Crystal record: Tl2MnBr6 (Fm-3m)

The starting structure is a calculated one from the Open Quantum Materials Database.

PBEsol: plane-wave DFT (VASP), gave the structure
G0W0@r2SCAN: many-body GW (VASP), at the PBEsol geometry
PET-OMat-S: machine-learned potential, relaxed for itself

Computing times, on virtual CPUs of a shared Intel Xeon server
Method | k-points | One run
PBEsol (VASP) | 4×4×4 | not given
r2SCAN (GPAW) | 4×4×4 | 2.5 min on 8 CPUs
r2SCANh (VASP) | 3×3×3 | not given
HSE06 (VASP) | 3×3×3 | not given
G0W0@r2SCAN (VASP) | 2×2×2 | not given
evGW@r2SCAN (VASP) | 2×2×2 | not given
PET-OMat-S | n/a | under 1 s on 1 CPU
PBEsol+DMFT (w2dynamics) | 6×6×6 | not given
One run is the wall time to compute the 9-atom cell from scratch, at fixed geometry with those k-points, plus any analysis of its bands, orbitals and charges, which differs between methods. DMFT's k-points and times are for primitive cells, which can have fewer atoms, and one run covers its bands and all the iterations of its loop.

The G0W0@r2SCAN gap is rough, as its basis and k-mesh aren't fully converged. Spin-orbit coupling is left out of the properties listed below, though the crystal holds Tl. The formation energy's elemental references include the Br2 molecule and antiferromagnetic fcc Mn. Bulk Tl2MnBr6 was computed with parallel spins. At its relaxed geometry under PBEsol, one antiparallel start ends within 15 meV per magnetic atom, so the true order is left open.

The crystal is cubic (Fm-3m). Its primitive cell in POSCAR format:
Tl2MnBr6
1.0
0 5.0152 5.0152
5.0152 0 5.0152
5.0152 5.0152 0
Mn Br Tl
1 6 2
Direct
0 0 0
0.7593 0.2407 0.2407
0.2407 0.7593 0.7593
0.2407 0.7593 0.2407
0.7593 0.2407 0.7593
0.2407 0.2407 0.7593
0.7593 0.7593 0.2407
0.25 0.25 0.25
0.75 0.75 0.75

Method | Band gap (eV) | Formation energy (eV/atom) | Spin moment per atom (μB) | Volume per atom (Å³)
PBEsol | 0.35 | −0.844 | 0.33 | 28.03
G0W0@r2SCAN | 1.74 | n/a | n/a | n/a
PET-OMat-S | n/a | −0.888 | n/a | 31.70

In PBEsol the valence edge is mainly Br p; the conduction edge is mainly Mn d and Br p. evGW@r2SCAN tends to overestimate gaps. The self-consistent evGW@r2SCAN in the program VASP gives a band gap of 2.28 eV. Dynamical mean-field theory (PBEsol+DMFT in w2dynamics; U = 6.8 eV and J = 0.76 eV on Mn d; a static U of 3 eV on Br p) describes the paramagnet at 600 K. Such results depend on U and J, and a gap is typically 0.6 eV off. The paramagnet is an insulator, whose states are 2% Mn d just below the gap and 36% just above. It has a gap of about 1.1 eV and unscreened d moments of up to 3.3 μB.

At 0 K, PBEsol finds a vibration that is very soft or unstable.